Relaxed structures: Pt3PdSi2

In Pt3PdSi2, every Pd atom was replaced by Ge or Ir. Each began in the structure of Pt3PdSi2, and the atoms and the lattice relaxed within its symmetry.

Pt3PdSi2 (Cm), relaxed in PBEsol (our DFT code):
{"group": "Cm", "cell": {"a": 6.905, "b": 4.036, "c": 6.903, "beta": 108.49}, "sites": [["Pd", "2a", 0.1246, 0.5, 0.8743], ["Pt", "2a", 0.1253, 0, 0.3757], ["Pt", "2a", 0.3746, 0, 0.1236], ["Pt", "2a", 0.3754, 0.5, 0.6264], ["Si", "2a", 0.0003, 0, 0.001], ["Si", "2a", 0.4997, 0, 0.4991]]}

Pt3PdSi2 (Cm), relaxed in r2SCAN+rVV10 (our DFT code):
{"group": "Cm", "cell": {"a": 6.907, "b": 4.039, "c": 6.909, "beta": 108.44}, "sites": [["Pd", "2a", 0.1246, 0.5, 0.8741], ["Pt", "2a", 0.1254, 0, 0.3758], ["Pt", "2a", 0.3746, 0, 0.1235], ["Pt", "2a", 0.3755, 0.5, 0.6266], ["Si", "2a", 0.0005, 0, 0.0014], ["Si", "2a", 0.4996, 0, 0.4986]]}

Pt3PdSi2 (Cm), relaxed in vdW-DF-cx (SIESTA):
{"group": "Cm", "cell": {"a": 6.932, "b": 4.065, "c": 6.949, "beta": 108.24}, "sites": [["Pd", "2a", 0.1245, 0.5, 0.8741], ["Pt", "2a", 0.1252, 0, 0.3755], ["Pt", "2a", 0.3747, 0, 0.1234], ["Pt", "2a", 0.3756, 0.5, 0.627], ["Si", "2a", 0.0004, 0, 0.001], ["Si", "2a", 0.4997, 0, 0.499]]}

Pt3GeSi2 (started in Cm), relaxed in PBEsol (our DFT code) (doubtful: it relaxed to a cell whose proportions differ from the given one's by over 8%):
{"group": "R3m", "cell": {"a": 3.957, "c": 21.402}, "sites": [["Ge", "3a", 0, 0, 0.6153], ["Pt", "3a", 0, 0, 0.1269], ["Pt", "3a", 0, 0, 0.3797], ["Pt", "3a", 0, 0, 0.875], ["Si", "3a", 0, 0, 0.009], ["Si", "3a", 0, 0, 0.4941]]}

Pt3GeSi2 (Cm), relaxed in r2SCAN+rVV10 (our DFT code):
{"group": "Cm", "cell": {"a": 6.858, "b": 3.958, "c": 7.466, "beta": 107.87}, "sites": [["Ge", "2a", 0.384, 0, 0.1523], ["Pt", "2a", 0.1207, 0.5, 0.8614], ["Pt", "2a", 0.1244, 0, 0.3736], ["Pt", "2a", 0.3732, 0.5, 0.6196], ["Si", "2a", 0.0056, 0.5, 0.5171], ["Si", "2a", 0.4922, 0.5, 0.976]]}

Pt3GeSi2 (Cm), relaxed in vdW-DF-cx (SIESTA):
{"group": "Cm", "cell": {"a": 6.88, "b": 3.977, "c": 7.617, "beta": 107.56}, "sites": [["Ge", "2a", 0.3851, 0, 0.1546], ["Pt", "2a", 0.1196, 0.5, 0.859], ["Pt", "2a", 0.1253, 0, 0.3764], ["Pt", "2a", 0.3734, 0.5, 0.6202], ["Si", "2a", 0.0058, 0.5, 0.5176], ["Si", "2a", 0.4909, 0.5, 0.9722]]}

Pt3IrSi2 (started in Cm), relaxed in PBEsol (our DFT code) (doubtful: it relaxed to a cell whose proportions differ from the given one's by over 8%):
{"group": "R3m", "cell": {"a": 3.992, "c": 19.545}, "sites": [["Ir", "3a", 0, 0, 0.3746], ["Pt", "3a", 0, 0, 0.1259], ["Pt", "3a", 0, 0, 0.6242], ["Pt", "3a", 0, 0, 0.8754], ["Si", "3a", 0, 0, 0.002], ["Si", "3a", 0, 0, 0.4978]]}

Pt3IrSi2 (Cm), relaxed in r2SCAN+rVV10 (our DFT code):
{"group": "Cm", "cell": {"a": 6.914, "b": 3.993, "c": 6.912, "beta": 109.48}, "sites": [["Ir", "2a", 0.1253, 0.5, 0.8761], ["Pt", "2a", 0.1246, 0, 0.3737], ["Pt", "2a", 0.3741, 0.5, 0.6223], ["Pt", "2a", 0.3758, 0, 0.1274], ["Si", "2a", 0.0022, 0.5, 0.5067], ["Si", "2a", 0.4979, 0.5, 0.9938]]}

Pt3IrSi2 (Cm), relaxed in vdW-DF-cx (SIESTA):
{"group": "Cm", "cell": {"a": 6.954, "b": 4.018, "c": 6.955, "beta": 109.48}, "sites": [["Ir", "2a", 0.3745, 0, 0.1236], ["Pt", "2a", 0.124, 0.5, 0.872], ["Pt", "2a", 0.1261, 0, 0.3782], ["Pt", "2a", 0.3756, 0.5, 0.6267], ["Si", "2a", 0.0021, 0, 0.0064], ["Si", "2a", 0.4977, 0, 0.4931]]}

Pt3GeSi2 (Cm), held on the lattice of Pt3PdSi2, relaxed in r2SCAN (our DFT code):
{"group": "Cm", "cell": {"a": 6.927, "b": 4.051, "c": 6.93, "beta": 108.41}, "sites": [["Ge", "2a", 0.1265, 0.5, 0.8685], ["Pt", "2a", 0.1239, 0, 0.3796], ["Pt", "2a", 0.3692, 0.5, 0.6242], ["Pt", "2a", 0.3795, 0, 0.1266], ["Si", "2a", 0.0085, 0, 0.0108], ["Si", "2a", 0.4925, 0, 0.4904]]}

Pt3GeSi2 (Cm), held on the lattice of Pt3PdSi2, relaxed in PBEsol (our DFT code):
{"group": "Cm", "cell": {"a": 6.903, "b": 4.035, "c": 6.901, "beta": 108.47}, "sites": [["Ge", "2a", 0.1258, 0.5, 0.8681], ["Pt", "2a", 0.1244, 0, 0.3799], ["Pt", "2a", 0.3698, 0.5, 0.6237], ["Pt", "2a", 0.3792, 0, 0.1266], ["Si", "2a", 0.008, 0, 0.0112], ["Si", "2a", 0.4929, 0, 0.4904]]}

Pt3GeSi2 (Cm), held on the lattice of Pt3PdSi2, relaxed in r2SCAN+rVV10 (our DFT code):
{"group": "Cm", "cell": {"a": 6.91, "b": 4.038, "c": 6.91, "beta": 108.51}, "sites": [["Ge", "2a", 0.1265, 0.5, 0.869], ["Pt", "2a", 0.1239, 0, 0.3794], ["Pt", "2a", 0.3695, 0.5, 0.6241], ["Pt", "2a", 0.3793, 0, 0.1265], ["Si", "2a", 0.008, 0, 0.0101], ["Si", "2a", 0.4928, 0, 0.4909]]}

Pt3GeSi2 (Cm), held on the lattice of Pt3PdSi2, relaxed in vdW-DF-cx (SIESTA):
{"group": "Cm", "cell": {"a": 6.927, "b": 4.066, "c": 6.947, "beta": 108.18}, "sites": [["Ge", "2a", 0.1255, 0.5, 0.8677], ["Pt", "2a", 0.1243, 0, 0.3801], ["Pt", "2a", 0.369, 0.5, 0.6225], ["Pt", "2a", 0.3802, 0, 0.1278], ["Si", "2a", 0.0083, 0, 0.0114], ["Si", "2a", 0.4927, 0, 0.4905]]}
